Crystal record: Hf2TiInC (P4/mmm)

The starting structure is a calculated one from the Alexandria database (agm001624578).

How was it computed?
r2SCAN: meta-GGA DFT (our DFT code), gave the structure
HSE06: hybrid DFT (our DFT code), relaxed for itself

Computing times, on virtual CPUs of a shared AMD EPYC server
Method | k-points | One run
r2SCAN (our DFT code) | 8×8×9 | 45 s on 1 CPU
r2SCAN (VASP) | 8×8×9 | not given
SCAN (VASP) | 8×8×9 | not given
HSE06 (our DFT code) | 8×8×9 | 78 s on 6 CPUs
PBEsol+DMFT (w2dynamics) | 12×10×10 | not given
One run is the wall time to compute the 5-atom cell from scratch, at fixed geometry with those k-points, plus any analysis of its bands, orbitals and charges, which differs between methods. DMFT's k-points and times are for primitive cells, which can have fewer atoms, and one run covers its bands and all the iterations of its loop.

The formation energy's elemental references include diamond-cubic C. The plasma energy is the unscreened one, from the bands' slopes on the Fermi surface, which was sampled on a fine grid of its own, and not on the k-mesh. It is not the plasmon's energy, which is shifted by transitions between bands. Among metals that have been measured, Drude fits to optical data mostly come within 10% of such values for simple and noble metals. They are up to about 40% lower for transition metals and their compounds, and lower still for strongly correlated ones. The mean over directions is a root mean square. Spin-orbit coupling can matter with Hf: in tests on metals with 5d elements, it lowered the plasma energy by 5% typically and 17% at most. The product ρλ of resistivity and mean free path follows from the Fermi surface alone, which was sampled on a fine grid of its own, and not on the k-mesh. It assumes one mean free path λ for all electrons, and gives neither ρ nor λ by itself. The smaller it is, the less resistivity a thin film's or wire's surfaces add. As a guide to real films it is rough: among metals that have been measured, fits to resistivity against thickness match it for some, and are larger for most, at times tenfold. The mean over directions is a harmonic one, and can be far from the value in any one direction: here the values in the basal plane and along c differ by a factor of up to 1.5. Spin-orbit coupling can matter with Hf: in tests on W and Pt, it raised ρλ by 10 to 25%. HSE06 tends to make a metal's bands too wide and its moments too large, so a GGA is often nearer to measurement.

Where are the atoms?
The crystal is tetragonal (P4/mmm). Its primitive cell in POSCAR format:
Hf2TiInC
1.0
4.5037 0 0
0 4.5037 0
0 0 4.2444
C Ti In Hf
1 1 1 2
Direct
0 0 0.5
0 0 0
0.5 0.5 0
0 0.5 0.5
0.5 0 0.5

What does the calculation predict?
Formation energy (eV/atom): r2SCAN gives −0.604, HSE06 gives −0.567
Volume per atom (Å³): r2SCAN gives 17.22, HSE06 gives 17.18
Drude plasma energy (mean over directions), in eV: r2SCAN gives 3.22
Resistivity times mean free path, ρλ (mean over directions), in 10⁻¹⁶ Ω m²: r2SCAN gives 16.0

It has no band gap in r2SCAN, and the states at the Fermi level are mainly Ti d and Hf d. It has none in HSE06 either. Dynamical mean-field theory (PBEsol+DMFT in w2dynamics; U = 3.7 eV and J = 0.57 eV on Ti d) describes the paramagnet at 600 K. Such results depend on U and J. The paramagnet is a Fermi liquid. It has a mass enhancement of 1.2 and no large unscreened d moment.

What is known of its stability?
At 0 K, r2SCAN finds no imaginary vibration at the zone centre.